ZnHfO3 (C2/m)

This crystal was built from ZnSnO3 (C2/m; itself made from Ga2O3 by substitution) by replacing Sn by Hf.

Method
The geometry is from PBE (VASP, 520 eV cutoff) under symmetry constraints. Single-point runs followed with the hybrid HSE06@PBE (GPAW). Values from the machine-learned potential SevenNet-l3i5+D3(BJ) follow a separate relaxation.

Computing times, on virtual CPUs of a shared server
Method | k-points | One run
PBE (VASP) | 8×4×8 | not given
HSE06@PBE (GPAW) | 4×2×4 | 7.5 min on 4 CPUs
SevenNet-l3i5+D3(BJ) | n/a | 1.3 s on 1 CPU
One run is the wall time to compute the 10-atom cell from scratch, at fixed geometry with those k-points, plus any analysis of its bands, orbitals and charges, which differs between methods.

Properties
Property | Method and value
Band gap (eV) | PBE gives 3.43, HSE06@PBE gives 5.17
Formation energy (eV/atom) | PBE gives −2.651, SevenNet-l3i5+D3(BJ) gives −2.678
Volume per atom (Å³) | PBE gives 12.75, SevenNet-l3i5+D3(BJ) gives 12.46
Bulk modulus (GPa) | SevenNet-l3i5+D3(BJ) gives 128
Harmonic-mean electron mass (m_e) | PBE gives 0.411

In PBE the valence edge is mainly O p; the conduction edge is mainly O s and Zn s.

Stability
At 0 K, SevenNet-l3i5+D3(BJ) finds no imaginary vibration in a supercell of 20 atoms.

Structure
{"space_group": "C2/m (No. 12)", "abc_angstrom": [13.174, 3.254, 6.146], "angles": [90, 104.49, 90], "sites": [["O", "4i", 0.4991, 0, 0.259], ["O", "4i", 0.1754, 0, 0.5514], ["O", "4i", 0.1616, 0, 0.1046], ["Zn", "4i", 0.0866, 0, 0.7753], ["Hf", "4i", 0.6528, 0, 0.3012]]}

Hf has 6 O at 1.98 to 2.22 Å; Zn has 4 O at 1.96 to 2.02 Å.